Relaxed structures: Mg2Zn3S3Te2

In Mg2Zn3S3Te2, every Mg atom was replaced by Be, Ca, Cd or Hg. Each began in the structure of Mg2Zn3S3Te2, and the atoms and the lattice relaxed within its symmetry.

Mg2Zn3S3Te2 (R3m), relaxed in HSE06:
{"group": "R3m", "cell": {"a": 4.127, "c": 50.132}, "sites": [["Mg", "3a", 0, 0, 0.8625], ["Mg", "3a", 0, 0, 0.9997], ["S", "3a", 0, 0, 0.049], ["S", "3a", 0, 0, 0.3195], ["S", "3a", 0, 0, 0.5156], ["Te", "3a", 0, 0, 0.7817], ["Te", "3a", 0, 0, 0.9186], ["Zn", "3a", 0, 0, 0.2727], ["Zn", "3a", 0, 0, 0.4688], ["Zn", "3a", 0, 0, 0.7285]]}

Mg2Zn3S3Te2 (R3m), relaxed in PBEsol:
{"group": "R3m", "cell": {"a": 4.095, "c": 49.644}, "sites": [["Mg", "3a", 0, 0, 0.8624], ["Mg", "3a", 0, 0, 0.9998], ["S", "3a", 0, 0, 0.0495], ["S", "3a", 0, 0, 0.3194], ["S", "3a", 0, 0, 0.5153], ["Te", "3a", 0, 0, 0.7816], ["Te", "3a", 0, 0, 0.9188], ["Zn", "3a", 0, 0, 0.2728], ["Zn", "3a", 0, 0, 0.4686], ["Zn", "3a", 0, 0, 0.7286]]}

Mg2Zn3S3Te2 (R3m), relaxed in r2SCAN:
{"group": "R3m", "cell": {"a": 4.114, "c": 49.978}, "sites": [["Mg", "3a", 0, 0, 0.0002], ["Mg", "3a", 0, 0, 0.1375], ["S", "3a", 0, 0, 0.4846], ["S", "3a", 0, 0, 0.6806], ["S", "3a", 0, 0, 0.9508], ["Te", "3a", 0, 0, 0.0813], ["Te", "3a", 0, 0, 0.2184], ["Zn", "3a", 0, 0, 0.2714], ["Zn", "3a", 0, 0, 0.5313], ["Zn", "3a", 0, 0, 0.7272]]}

Mg2Zn3S3Te2 (R3m), relaxed in r2SCAN+rVV10:
{"group": "R3m", "cell": {"a": 4.098, "c": 49.773}, "sites": [["Mg", "3a", 0, 0, 0.8625], ["Mg", "3a", 0, 0, 0.9998], ["S", "3a", 0, 0, 0.0493], ["S", "3a", 0, 0, 0.3195], ["S", "3a", 0, 0, 0.5154], ["Te", "3a", 0, 0, 0.7816], ["Te", "3a", 0, 0, 0.9187], ["Zn", "3a", 0, 0, 0.2728], ["Zn", "3a", 0, 0, 0.4686], ["Zn", "3a", 0, 0, 0.7286]]}

Be2Zn3S3Te2 (R3m), relaxed in PBEsol:
{"group": "R3m", "cell": {"a": 3.854, "c": 47.731}, "sites": [["Be", "3a", 0, 0, 0.1352], ["Be", "3a", 0, 0, 0.9999], ["S", "3a", 0, 0, 0.48], ["S", "3a", 0, 0, 0.6785], ["S", "3a", 0, 0, 0.9565], ["Te", "3a", 0, 0, 0.0847], ["Te", "3a", 0, 0, 0.2197], ["Zn", "3a", 0, 0, 0.2742], ["Zn", "3a", 0, 0, 0.5281], ["Zn", "3a", 0, 0, 0.7265]]}

Be2Zn3S3Te2 (R3m), relaxed in r2SCAN:
{"group": "R3m", "cell": {"a": 3.888, "c": 48.05}, "sites": [["Be", "3a", 0, 0, 0.135], ["Be", "3a", 0, 0, 0.9997], ["S", "3a", 0, 0, 0.4803], ["S", "3a", 0, 0, 0.6787], ["S", "3a", 0, 0, 0.9564], ["Te", "3a", 0, 0, 0.0845], ["Te", "3a", 0, 0, 0.2196], ["Zn", "3a", 0, 0, 0.2741], ["Zn", "3a", 0, 0, 0.5283], ["Zn", "3a", 0, 0, 0.7267]]}

Be2Zn3S3Te2 (R3m), relaxed in r2SCAN+rVV10:
{"group": "R3m", "cell": {"a": 3.87, "c": 47.904}, "sites": [["Be", "3a", 0, 0, 0.0002], ["Be", "3a", 0, 0, 0.8649], ["S", "3a", 0, 0, 0.0436], ["S", "3a", 0, 0, 0.3214], ["S", "3a", 0, 0, 0.5198], ["Te", "3a", 0, 0, 0.7803], ["Te", "3a", 0, 0, 0.9154], ["Zn", "3a", 0, 0, 0.2734], ["Zn", "3a", 0, 0, 0.4717], ["Zn", "3a", 0, 0, 0.7259]]}

Ca2Zn3S3Te2 (R3m), relaxed in PBEsol:
{"group": "R3m", "cell": {"a": 4.254, "c": 51.987}, "sites": [["Ca", "3a", 0, 0, 0.0012], ["Ca", "3a", 0, 0, 0.8617], ["S", "3a", 0, 0, 0.0538], ["S", "3a", 0, 0, 0.3168], ["S", "3a", 0, 0, 0.5104], ["Te", "3a", 0, 0, 0.782], ["Te", "3a", 0, 0, 0.9209], ["Zn", "3a", 0, 0, 0.2725], ["Zn", "3a", 0, 0, 0.466], ["Zn", "3a", 0, 0, 0.7315]]}

Ca2Zn3S3Te2 (R3m), relaxed in r2SCAN:
{"group": "R3m", "cell": {"a": 4.292, "c": 52.382}, "sites": [["Ca", "3a", 0, 0, 0.1383], ["Ca", "3a", 0, 0, 0.999], ["S", "3a", 0, 0, 0.4895], ["S", "3a", 0, 0, 0.6833], ["S", "3a", 0, 0, 0.9464], ["Te", "3a", 0, 0, 0.0791], ["Te", "3a", 0, 0, 0.2179], ["Zn", "3a", 0, 0, 0.2683], ["Zn", "3a", 0, 0, 0.534], ["Zn", "3a", 0, 0, 0.7276]]}

Ca2Zn3S3Te2 (R3m), relaxed in r2SCAN+rVV10:
{"group": "R3m", "cell": {"a": 4.27, "c": 52.187}, "sites": [["Ca", "3a", 0, 0, 0.0012], ["Ca", "3a", 0, 0, 0.8618], ["S", "3a", 0, 0, 0.0537], ["S", "3a", 0, 0, 0.3167], ["S", "3a", 0, 0, 0.5104], ["Te", "3a", 0, 0, 0.782], ["Te", "3a", 0, 0, 0.9209], ["Zn", "3a", 0, 0, 0.2724], ["Zn", "3a", 0, 0, 0.4659], ["Zn", "3a", 0, 0, 0.7317]]}

Cd2Zn3S3Te2 (R3m), relaxed in HSE06:
{"group": "R3m", "cell": {"a": 4.176, "c": 51.122}, "sites": [["Cd", "3a", 0, 0, 0.0007], ["Cd", "3a", 0, 0, 0.8636], ["S", "3a", 0, 0, 0.0507], ["S", "3a", 0, 0, 0.3176], ["S", "3a", 0, 0, 0.5137], ["Te", "3a", 0, 0, 0.7817], ["Te", "3a", 0, 0, 0.9189], ["Zn", "3a", 0, 0, 0.2719], ["Zn", "3a", 0, 0, 0.4679], ["Zn", "3a", 0, 0, 0.7299]]}

Cd2Zn3S3Te2 (R3m), relaxed in PBEsol:
{"group": "R3m", "cell": {"a": 4.125, "c": 50.549}, "sites": [["Cd", "3a", 0, 0, 0.0009], ["Cd", "3a", 0, 0, 0.8637], ["S", "3a", 0, 0, 0.0509], ["S", "3a", 0, 0, 0.3176], ["S", "3a", 0, 0, 0.5135], ["Te", "3a", 0, 0, 0.7816], ["Te", "3a", 0, 0, 0.9189], ["Zn", "3a", 0, 0, 0.2719], ["Zn", "3a", 0, 0, 0.4678], ["Zn", "3a", 0, 0, 0.7298]]}

Cd2Zn3S3Te2 (R3m), relaxed in r2SCAN:
{"group": "R3m", "cell": {"a": 4.16, "c": 50.947}, "sites": [["Cd", "3a", 0, 0, 0.1364], ["Cd", "3a", 0, 0, 0.9991], ["S", "3a", 0, 0, 0.4866], ["S", "3a", 0, 0, 0.6825], ["S", "3a", 0, 0, 0.9491], ["Te", "3a", 0, 0, 0.081], ["Te", "3a", 0, 0, 0.2183], ["Zn", "3a", 0, 0, 0.27], ["Zn", "3a", 0, 0, 0.5322], ["Zn", "3a", 0, 0, 0.7281]]}

Cd2Zn3S3Te2 (R3m), relaxed in r2SCAN+rVV10:
{"group": "R3m", "cell": {"a": 4.138, "c": 50.727}, "sites": [["Cd", "3a", 0, 0, 0.1363], ["Cd", "3a", 0, 0, 0.9991], ["S", "3a", 0, 0, 0.4866], ["S", "3a", 0, 0, 0.6825], ["S", "3a", 0, 0, 0.949], ["Te", "3a", 0, 0, 0.0811], ["Te", "3a", 0, 0, 0.2184], ["Zn", "3a", 0, 0, 0.2701], ["Zn", "3a", 0, 0, 0.5322], ["Zn", "3a", 0, 0, 0.7281]]}

Hg2Zn3S3Te2 (R3m), relaxed in HSE06:
{"group": "R3m", "cell": {"a": 4.183, "c": 51.247}, "sites": [["Hg", "3a", 0, 0, 0.0012], ["Hg", "3a", 0, 0, 0.8643], ["S", "3a", 0, 0, 0.051], ["S", "3a", 0, 0, 0.3171], ["S", "3a", 0, 0, 0.5133], ["Te", "3a", 0, 0, 0.7817], ["Te", "3a", 0, 0, 0.9188], ["Zn", "3a", 0, 0, 0.2715], ["Zn", "3a", 0, 0, 0.4678], ["Zn", "3a", 0, 0, 0.73]]}

Hg2Zn3S3Te2 (R3m), relaxed in PBEsol:
{"group": "R3m", "cell": {"a": 4.135, "c": 50.758}, "sites": [["Hg", "3a", 0, 0, 0.0013], ["Hg", "3a", 0, 0, 0.8643], ["S", "3a", 0, 0, 0.0513], ["S", "3a", 0, 0, 0.317], ["S", "3a", 0, 0, 0.513], ["Te", "3a", 0, 0, 0.7816], ["Te", "3a", 0, 0, 0.9189], ["Zn", "3a", 0, 0, 0.2716], ["Zn", "3a", 0, 0, 0.4677], ["Zn", "3a", 0, 0, 0.7299]]}

Hg2Zn3S3Te2 (R3m), relaxed in r2SCAN:
{"group": "R3m", "cell": {"a": 4.169, "c": 51.159}, "sites": [["Hg", "3a", 0, 0, 0.0014], ["Hg", "3a", 0, 0, 0.8644], ["S", "3a", 0, 0, 0.0513], ["S", "3a", 0, 0, 0.3168], ["S", "3a", 0, 0, 0.5128], ["Te", "3a", 0, 0, 0.7816], ["Te", "3a", 0, 0, 0.919], ["Zn", "3a", 0, 0, 0.2715], ["Zn", "3a", 0, 0, 0.4675], ["Zn", "3a", 0, 0, 0.7302]]}

Hg2Zn3S3Te2 (R3m), relaxed in r2SCAN+rVV10:
{"group": "R3m", "cell": {"a": 4.145, "c": 50.936}, "sites": [["Hg", "3a", 0, 0, 0.0015], ["Hg", "3a", 0, 0, 0.8645], ["S", "3a", 0, 0, 0.0514], ["S", "3a", 0, 0, 0.3169], ["S", "3a", 0, 0, 0.5128], ["Te", "3a", 0, 0, 0.7815], ["Te", "3a", 0, 0, 0.919], ["Zn", "3a", 0, 0, 0.2715], ["Zn", "3a", 0, 0, 0.4675], ["Zn", "3a", 0, 0, 0.7301]]}

Cd2Zn3S3Te2 (R3m), held on the lattice of Mg2Zn3S3Te2, relaxed in HSE06:
{"group": "R3m", "cell": {"a": 4.127, "c": 50.132}, "sites": [["Cd", "3a", 0, 0, 0.1365], ["Cd", "3a", 0, 0, 0.9992], ["S", "3a", 0, 0, 0.4862], ["S", "3a", 0, 0, 0.6821], ["S", "3a", 0, 0, 0.949], ["Te", "3a", 0, 0, 0.0811], ["Te", "3a", 0, 0, 0.2184], ["Zn", "3a", 0, 0, 0.2705], ["Zn", "3a", 0, 0, 0.5322], ["Zn", "3a", 0, 0, 0.7281]]}

Cd2Zn3S3Te2 (R3m), held on the lattice of Mg2Zn3S3Te2, relaxed in PBEsol:
{"group": "R3m", "cell": {"a": 4.095, "c": 49.644}, "sites": [["Cd", "3a", 0, 0, 0.0009], ["Cd", "3a", 0, 0, 0.8635], ["S", "3a", 0, 0, 0.0512], ["S", "3a", 0, 0, 0.3179], ["S", "3a", 0, 0, 0.5137], ["Te", "3a", 0, 0, 0.7816], ["Te", "3a", 0, 0, 0.919], ["Zn", "3a", 0, 0, 0.2719], ["Zn", "3a", 0, 0, 0.4676], ["Zn", "3a", 0, 0, 0.7294]]}

Cd2Zn3S3Te2 (R3m), held on the lattice of Mg2Zn3S3Te2, relaxed in r2SCAN:
{"group": "R3m", "cell": {"a": 4.114, "c": 49.979}, "sites": [["Cd", "3a", 0, 0, 0.1364], ["Cd", "3a", 0, 0, 0.9991], ["S", "3a", 0, 0, 0.4865], ["S", "3a", 0, 0, 0.6822], ["S", "3a", 0, 0, 0.9488], ["Te", "3a", 0, 0, 0.081], ["Te", "3a", 0, 0, 0.2184], ["Zn", "3a", 0, 0, 0.2704], ["Zn", "3a", 0, 0, 0.5324], ["Zn", "3a", 0, 0, 0.7281]]}

Cd2Zn3S3Te2 (R3m), held on the lattice of Mg2Zn3S3Te2, relaxed in r2SCAN+rVV10:
{"group": "R3m", "cell": {"a": 4.098, "c": 49.773}, "sites": [["Cd", "3a", 0, 0, 0.0009], ["Cd", "3a", 0, 0, 0.8636], ["S", "3a", 0, 0, 0.0513], ["S", "3a", 0, 0, 0.3178], ["S", "3a", 0, 0, 0.5135], ["Te", "3a", 0, 0, 0.7815], ["Te", "3a", 0, 0, 0.919], ["Zn", "3a", 0, 0, 0.2719], ["Zn", "3a", 0, 0, 0.4676], ["Zn", "3a", 0, 0, 0.7295]]}
